Ti5Te2Se2 (C2/m)

The starting structure is that of Ti5Te4 (I4/m), with half of the Te replaced by Se in one ordered arrangement.

We optimised the atoms and lattice with plane-wave PBEsol, keeping the symmetry. For comparison we relaxed it with the machine-learned potential PET-OMat-S.

Computing times, on virtual CPUs of a shared Intel Xeon (Granite Rapids) server
Method | k-points | One run
PBEsol | 9×9×9 | 89 s on 6 CPUs
PET-OMat-S | n/a | under 1 s on 1 CPU
One run is the wall time to compute the 9-atom cell from scratch, at fixed geometry with those k-points, plus any analysis of its bands, orbitals and charges, which differs between methods.

The density of states is a broadened average over interpolated bands, and can be 20% or more from the value at the Fermi level itself.

Property | Method and value
Formation energy (eV/atom) | PBEsol gives −0.953, PET-OMat-S gives −0.882
Volume per atom (Å³) | PBEsol gives 18.91, PET-OMat-S gives 19.98
Bulk modulus (GPa) | PET-OMat-S gives 67
Density of states at E_F (states/eV per atom) | PBEsol gives 0.71
Highest phonon at Γ (cm⁻¹) | PBEsol gives 307, PET-OMat-S gives 293

It has no band gap in PBEsol, and the states at the Fermi level are mainly Ti d.

At 0 K, PBEsol finds no imaginary vibration at the zone centre.

data_Ti5Te2Se2
_symmetry_space_group_name_H-M 'C2/m'
_symmetry_Int_Tables_number 12
_cell_length_a 13.776
_cell_length_b 3.539
_cell_length_c 9.548
_cell_angle_alpha 90
_cell_angle_beta 133.02
_cell_angle_gamma 90
loop_
_atom_site_label
_atom_site_fract_x
_atom_site_fract_y
_atom_site_fract_z
Ti1 0 0 0
Ti2 0.3668 0 0.0631
Ti3 0.6857 0 0.3092
Se1 0.2592 0 0.2004
Te1 0.0522 0 0.3505